Computed properties of Y2TiNiSi2 (P-4m2)

Y2TiNiSi2 was built from Y2TiCoSi2 (P-4m2) by replacing Co by Ni.

How was it computed?
r2SCAN: meta-GGA DFT (VASP), gave the structure
PBEsol: plane-wave DFT (VASP), relaxed for itself
PET-OMat-S: machine-learned potential, relaxed for itself

Computing times, on virtual CPUs of a shared Intel Xeon server
Method | k-points | One run
r2SCAN (VASP) | 9×9×5 | not given
PBEsol (VASP) | 9×9×5 | not given
revTPSS (VASP) | 9×9×5 | not given
RPA@PBEsol (VASP) | n/a | not given
PET-OMat-S | n/a | under 1 s on 1 CPU
PBEsol+DMFT (w2dynamics) | 10×10×6 | 8.8 min on 8 CPUs
One run is the wall time to compute the 6-atom cell from scratch, at fixed geometry with those k-points, plus any analysis of its bands, orbitals and charges, which differs between methods. The RPA's time for a cell covers about twenty starts of its program, on the primitive cell and several k-meshes, which count as one run. DMFT's k-points and times are for primitive cells, which can have fewer atoms, and one run covers its bands and all the iterations of its loop.

r2SCAN tends to overstate a metal's moments. The density of states is a broadened average over interpolated bands, and can be 20% or more from the value at the Fermi level itself. The spins were started parallel, and another order may lie lower.

Where are the atoms?
The crystal is tetragonal (P-4m2). Its primitive cell in extended XYZ format, in Å:
6
Lattice="3.9881 0 0 0 3.9881 0 0 0 7.185" pbc="T T T"
Si 0 1.994 5.631
Si 1.994 0 1.554
Ti 0 0 0
Ni 1.994 1.994 0
Y 0 1.994 2.429
Y 1.994 0 4.756

What is known of its stability?
At 0 K, PET-OMat-S finds no imaginary vibration in a supercell of 24 atoms. The RPA's numerical error is about 5 meV per atom in a crystal with a clear gap and 15 in one without, or at times three times that, so it doesn't resolve smaller differences. Its formation energies count from magnetic elements whose own energies can be 0.1 to 0.2 eV per atom off. In RPA@PBEsol (VASP), at the r2SCAN geometry and so with some strain energy, this crystal's formation energy from the elements is −0.718 eV/atom.

What does the calculation predict?
Property | Method and value
Formation energy (eV/atom) | r2SCAN gives −0.753, PBEsol gives −0.747, PET-OMat-S gives −0.715
Spin moment per atom (μB) | r2SCAN gives 0.30, PBEsol gives 0.15
Volume per atom (Å³) | r2SCAN gives 19.05, PBEsol gives 18.44, PET-OMat-S gives 19.01
Bulk modulus (GPa) | PET-OMat-S gives 97
Density of states at E_F (states/eV per atom) | r2SCAN gives 0.54, PBEsol gives 0.96

It has no band gap in r2SCAN, and the states at the Fermi level are mainly Ti d, Y d and Ni d. OFR2 in the program VASP has no result, as it failed a test of convergence. The hybrid HSE06 in the program VASP has no result, as it failed a test of convergence. Dynamical mean-field theory (PBEsol+DMFT in w2dynamics; U = 8.5 eV and J = 0.93 eV on Ni d; U = 3.7 eV and J = 0.57 eV on Ti d) describes the paramagnet at 600 K. Such results depend on U and J. The paramagnet is a Fermi liquid. It has a mass enhancement of 1.1 and no large unscreened d moment.